Monoclinic SnZn4Te2Se3 from first principles

This crystal was derived from PbCd4Te5 (Imm2) by replacing 60% of the Te by Se in an ordered pattern, then replacing Cd by Zn, then replacing Pb by Sn.

Structure relaxed by r2SCAN in our DFT code. Also run on that structure: the hybrid HSE06 (VASP). Relaxed separately: PBEsol (our DFT code).

Computing times, on virtual CPUs of a shared AMD EPYC server
Method | k-points | One run
r2SCAN (our DFT code) | 6×5×6 | 3.2 min on 1 CPU
PBEsol (our DFT code) | 6×5×6 | 2.2 min on 1 CPU
LAK (VASP) | 6×5×6 | not given
DD-r2SCANH (our DFT code) | 3×3×3 | 73 s on 2 CPUs
HSE06 (VASP) | 4×3×4 | not given
One run is the wall time to compute the 10-atom cell from scratch, at fixed geometry with those k-points, plus any analysis of its bands, orbitals and charges, which differs between methods. One run of DD-r2SCANH (our DFT code) leaves out the run for its permittivity. Semilocal runs correct the energies, forces and stresses of HSE06 (VASP) for a coarse k-mesh, and a single run's time leaves them out.

Spin-orbit coupling is left out of the properties listed below, though the crystal holds Te. The HSE06 k-mesh is coarse, which can put its gap about 0.05 eV off.

The crystal is monoclinic (Cm). Its primitive cell in extended XYZ format, in Å:
10
Lattice="-4.1996 0 0 0 -0.336 -6.1566 2.0998 -10.6333 -3.6813" pbc="T T T"
Zn -2.1 -6.348 -3.324
Zn 0 -4.596 -6.717
Zn -2.1 -2.331 -3.342
Zn 0 -8.528 -6.498
Se 0 -10.579 -7.88
Se 0 -2.405 -2.119
Se 0 -6.667 -8.09
Te -2.1 -8.523 -4.9
Te -2.1 -4.373 -5.104
Sn 0 -0.749 -5.816

Sn has 3 Se at 2.77 to 3.17 and 1 Te at 2.97 Å.

Band gap (eV): r2SCAN gives 1.43, HSE06 gives 1.82, PBEsol gives 1.12
Formation energy (eV/atom): r2SCAN gives −0.572, PBEsol gives −0.436
Volume per atom (Å³): r2SCAN gives 26.97, PBEsol gives 26.16
Mean static permittivity: r2SCAN gives 12.3, PBEsol gives 13.9
Bulk modulus (GPa): PBEsol gives 44
Harmonic-mean electron mass (m_e): r2SCAN gives 0.880, PBEsol gives 0.831

In r2SCAN the gap is indirect; the valence edge is mainly Se p and Te p. Local-orbital rev-vdW-DF2 in the program CP2K disagrees on the harmonic-mean electron mass, giving 0.240 m_e.

At 0 K, r2SCAN finds no imaginary vibration at the zone centre.